Relaxed structures: Co3NiSi8

A uniaxial stress strained Co3NiSi8 along [100]. Positive strain is tensile. Indices refer to the conventional cell of the ordered crystal (Pmmm). On the cubic axes of the simpler crystal in which Co and Ni aren't told apart, [100] is of the type <110>. The atoms and the rest of the lattice relaxed, so that the only stress is the imposed one.

Co3NiSi8 (Pmmm), +1.5% uniaxial strain along [100], relaxed in PBE (VASP):
{"group": "Pmmm", "cell": {"a": 3.85, "b": 5.319, "c": 7.598}, "sites": [["Co", "1a", 0, 0, 0], ["Co", "2t", 0.5, 0.5, 0.2518], ["Ni", "1c", 0, 0, 0.5], ["Si", "2o", 0.5, 0.2492, 0], ["Si", "2p", 0.5, 0.2508, 0.5], ["Si", "4u", 0, 0.2539, 0.246]]}

Co3NiSi8 (Pmmm), +3% uniaxial strain along [100], relaxed in PBE (VASP):
{"group": "Pmmm", "cell": {"a": 3.907, "b": 5.274, "c": 7.605}, "sites": [["Co", "1a", 0, 0, 0], ["Co", "2t", 0.5, 0.5, 0.2518], ["Ni", "1c", 0, 0, 0.5], ["Si", "2o", 0.5, 0.2478, 0], ["Si", "2p", 0.5, 0.2492, 0.5], ["Si", "4u", 0, 0.2552, 0.246]]}

Co3NiSi8 (Pmmm), +4.5% uniaxial strain along [100], relaxed in PBE (VASP):
{"group": "Pmmm", "cell": {"a": 3.963, "b": 5.236, "c": 7.609}, "sites": [["Co", "1a", 0, 0, 0], ["Co", "2t", 0.5, 0.5, 0.2517], ["Ni", "1c", 0, 0, 0.5], ["Si", "2o", 0.5, 0.2468, 0], ["Si", "2p", 0.5, 0.2479, 0.5], ["Si", "4u", 0, 0.2563, 0.2459]]}

Co3NiSi8 (Pmmm), +4.5% uniaxial strain along [100], other dimensions held, relaxed in PBE (VASP):
{"group": "Pmmm", "cell": {"a": 3.963, "b": 5.37, "c": 7.596}, "sites": [["Co", "1a", 0, 0, 0], ["Co", "2t", 0.5, 0.5, 0.2516], ["Ni", "1c", 0, 0, 0.5], ["Si", "2o", 0.5, 0.246, 0], ["Si", "2p", 0.5, 0.2474, 0.5], ["Si", "4u", 0, 0.2575, 0.2458]]}
